Relaxed structures: MnRhP

In MnRhP, one Rh atom in 9 was replaced by Cu or Ru. All runs used one cell of 27 atoms, in which the atoms and the lattice relaxed.

MnRhP (P31m), spin-polarized, relaxed in PBEsol:
{"group": "P31m", "cell": {"a": 6.142, "c": 3.511}, "sites": [["Mn", "3c", 0, 0.5989, 0], ["P", "1a", 0, 0, 0], ["P", "2b", "1/3", "2/3", 0.5002], ["Rh", "3c", 0, 0.2641, 0.4999]]}

MnRhP (P31m), spin-polarized, relaxed in r2SCAN:
{"group": "P31m", "cell": {"a": 6.225, "c": 3.583}, "sites": [["Mn", "3c", 0, 0.5984, 0.9999], ["P", "1a", 0, 0, 0.9999], ["P", "2b", "1/3", "2/3", 0.5005], ["Rh", "3c", 0, 0.2662, 0.4998]]}

Cu substituting for Rh in MnRhP (P31m), 1 in 9, spin-polarized, relaxed in PBEsol:
27
Lattice="3.0519 -5.3081 3.503 6.1075 0 -3.5062 3.0519 5.3081 3.503" pbc="T T T"
Rh 6.922 -1.431 -1.774
Rh 6.922 1.431 -1.774
Rh 4.496 0 -1.728
Mn 8.596 0 -0.054
Mn 7.908 -3.195 0.013
Mn 4.852 -2.085 0.016
P 0.009 0 0.008
Mn 2.484 0 0.049
P 6.172 0 -0.034
Mn 4.852 2.085 0.016
Mn 7.908 3.195 0.013
P 3.064 -1.757 1.742
P 9.148 -1.758 1.747
Rh 6.891 -1.39 1.746
Cu 4.541 0 1.721
Rh 6.891 1.39 1.746
P 3.064 1.757 1.742
P 9.148 1.758 1.747
Rh 3.866 -3.896 1.771
P 6.108 -3.533 1.761
Rh 10.595 0 1.757
P 6.108 3.533 1.761
Rh 3.866 3.896 1.771
Mn 4.834 -2.031 3.468
P 6.123 0 3.524
Mn 8.55 0 3.504
Mn 4.834 2.031 3.468

Cu substituting for Rh in MnRhP (P31m), 1 in 9, spin-polarized, relaxed in r2SCAN:
27
Lattice="3.1142 -5.3946 3.5803 6.2268 0 -3.5789 3.1142 5.3946 3.5803" pbc="T T T"
P 6.226 0 -3.574
Rh 7.054 -1.455 -1.807
Rh 7.054 1.455 -1.807
Rh 4.567 0 -1.749
Mn 8.056 -3.252 0.008
Mn 4.966 -2.169 0.005
Mn 2.53 0 0.028
P 6.272 0 -0.026
Mn 8.75 0 -0.026
Mn 4.966 2.169 0.005
Mn 8.056 3.252 0.008
Rh 3.948 -3.957 1.814
P 6.224 -3.59 1.798
P 3.117 -1.793 1.792
P 9.33 -1.789 1.79
Rh 7.031 -1.424 1.78
Cu 4.637 0 1.78
Rh 10.793 0 1.766
Rh 7.031 1.424 1.78
P 3.117 1.793 1.792
P 9.33 1.789 1.79
P 6.224 3.59 1.798
Rh 3.948 3.957 1.814
Mn 4.961 -2.13 3.567
P 6.26 0 3.599
Mn 8.733 0 3.581
Mn 4.961 2.13 3.567

Ru substituting for Rh in MnRhP (P31m), 1 in 9, spin-polarized, relaxed in PBEsol:
27
Lattice="3.0715 -5.3226 3.5143 6.1432 0 -3.5145 3.0715 5.3226 3.5143" pbc="T T T"
Rh 4.513 0 -1.781
Rh 6.963 -1.398 -1.744
Rh 6.963 1.398 -1.744
Mn 7.993 -3.179 0.007
Mn 4.893 -2.128 -0.007
P 0.017 0 0
Mn 2.467 0 0.002
P 6.126 0 -0.003
Mn 8.63 0 -0.007
Mn 4.893 2.128 -0.007
Mn 7.993 3.179 0.007
Rh 3.878 -3.916 1.746
Rh 3.878 3.916 1.746
P 6.141 -3.541 1.758
P 3.084 -1.76 1.752
P 9.22 -1.786 1.759
Rh 6.958 -1.396 1.755
Ru 4.564 0 1.752
Rh 10.654 0 1.787
Rh 6.958 1.396 1.755
P 3.084 1.76 1.752
P 9.22 1.786 1.759
P 6.141 3.541 1.758
Mn 4.887 -2.132 3.515
P 6.113 0 3.517
Mn 8.601 0 3.518
Mn 4.887 2.132 3.515

Ru substituting for Rh in MnRhP (P31m), 1 in 9, spin-polarized, relaxed in r2SCAN:
27
Lattice="3.1146 -5.3871 3.5838 6.2283 0 -3.5829 3.1146 5.3871 3.5838" pbc="T T T"
Rh 7.065 -1.426 -1.769
Rh 4.564 0 -1.814
Rh 7.065 1.426 -1.769
Mn 8.107 -3.208 0.009
Mn 4.966 -2.165 -0.007
P 0.018 0 -0.002
Mn 2.492 0 0
P 6.213 0 0.003
Mn 8.765 0 -0.006
Mn 4.966 2.165 -0.007
Mn 8.107 3.208 0.009
Rh 3.927 -3.947 1.768
P 6.222 -3.588 1.796
P 3.13 -1.766 1.783
P 9.345 -1.807 1.8
Rh 7.059 -1.424 1.794
Ru 4.638 0 1.785
Rh 10.789 0 1.825
Rh 7.059 1.424 1.794
P 3.13 1.766 1.783
P 9.345 1.807 1.8
P 6.222 3.588 1.796
Rh 3.927 3.947 1.768
Mn 4.953 -2.177 3.582
P 6.19 0 3.583
Mn 8.73 0 3.591
Mn 4.953 2.177 3.582
